Computed properties of AuInSn2 (R3m)

The starting structure is a calculated one from the Alexandria database (agm005110282).

Method
Structure relaxed by r2SCAN in the program VASP. Relaxed separately: PBEsol (VASP) and the machine-learned potential PET-OMAD-S.

Computing times, on virtual CPUs of a shared Intel Xeon server
Method | k-points | One run
r2SCAN (VASP) | 10×10×10 | 3.8 min on 2 CPUs
PBEsol (VASP) | 10×10×10 | 1.9 min on 1 CPU
rMS-RPBEl (VASP) | 10×10×10 | 7.4 min on 1 CPU
PET-OMAD-S | n/a | under 1 s on 1 CPU
One run is the wall time to compute the 4-atom cell from scratch, at fixed geometry with those k-points, plus any analysis of its bands, orbitals and charges, which differs between methods.

The Fermi velocity is from interpolated bands, which at times puts it 10 to 20% too low. The density of states is a broadened average over interpolated bands, and can be 20% or more from the value at the Fermi level itself.

Structure
data_AuInSn2
_symmetry_space_group_name_H-M 'R3m'
_symmetry_Int_Tables_number 160
_cell_length_a 4.372
_cell_length_b 4.372
_cell_length_c 19.301
_cell_angle_alpha 90
_cell_angle_beta 90
_cell_angle_gamma 120
loop_
_atom_site_label
_atom_site_fract_x
_atom_site_fract_y
_atom_site_fract_z
In1 0 0 0.8355
Sn1 0 0 0.6036
Sn2 0 0 0.3985
Au1 0 0 0.9989

Properties
Property | Method and value
Formation energy (eV/atom) | r2SCAN gives −0.025, PBEsol gives −0.084, PET-OMAD-S gives −0.075
Volume per atom (Å³) | r2SCAN gives 26.62, PBEsol gives 25.71, PET-OMAD-S gives 25.50
Bulk modulus (GPa) | PET-OMAD-S gives 51
Density of states at E_F (states/eV per atom) | r2SCAN gives 0.39, PBEsol gives 0.43
Highest phonon at Γ (cm⁻¹) | PBEsol gives 134, PET-OMAD-S gives 130
Mean Fermi velocity (10⁵ m/s) | r2SCAN gives 9.6, PBEsol gives 9.5

It has no band gap in r2SCAN.

Stability
At 0 K, PBEsol finds no imaginary vibration at the zone centre.